As3SbSeTe5 (Cm)

This crystal was derived from Bi3SbSeTe5 (Cm; itself made from Bi2Te3 by substitution) by replacing Bi by As.

How was it computed?
PBEsol: plane-wave DFT (VASP), gave the structure
HSE06@PBE: hybrid DFT (GPAW), at the PBEsol geometry
PET-OMAD-S: machine-learned potential, relaxed for itself

Computing times, on virtual CPUs of a shared server
Method | k-points | One run
PBEsol (VASP) | 6×4×6 | not given
HSE06@PBE (GPAW) | 3×2×3 | 4 min on 2 CPUs
PET-OMAD-S | n/a | under 1 s on 1 CPU
One run is the wall time to compute the 10-atom cell from scratch, at fixed geometry with those k-points, plus any analysis of its bands, orbitals and charges, which differs between methods.

The HSE06@PBE k-mesh misses a band edge, which was reached by a step of 0.33 eV along the PBEsol bands. Spin-orbit coupling is left out of the properties listed below, though the crystal holds Te.

Where are the atoms?
The crystal is monoclinic (Cm). Its primitive cell in JSON:
{"lattice_angstrom": [[0.0, 4.0593, 0.0], [-0.8688, 0.0, 6.9822], [9.6841, -2.0296, -0.0893]], "species": ["Se", "Sb", "Te", "Te", "Te", "Te", "Te", "As", "As", "As"], "fractional": [[0.1757, 0.4146, 0.3513], [0.5953, 0.2077, 0.1905], [0.9971, 0.9891, 0.9941], [0.3214, 0.1104, 0.6428], [0.6854, 0.8843, 0.3708], [0.4988, 0.5113, 0.9975], [0.8191, 0.5939, 0.6382], [0.9074, 0.2998, 0.8149], [0.3978, 0.7965, 0.7955], [0.1021, 0.6925, 0.2042]]}

What does the calculation predict?
Property | PBEsol | HSE06@PBE | PET-OMAD-S
Band gap (eV) | 0.21 | 0.51 | n/a
Formation energy (eV/atom) | −0.054 | n/a | −0.060
Volume per atom (Å³) | 27.42 | n/a | 27.21
Bulk modulus (GPa) | n/a | n/a | 39

Local-orbital PBE in the program CP2K disagrees on the volume per atom, giving 30.62 Å³.

What is known of its stability?
At 0 K, PET-OMAD-S finds no imaginary vibration in a supercell of 80 atoms.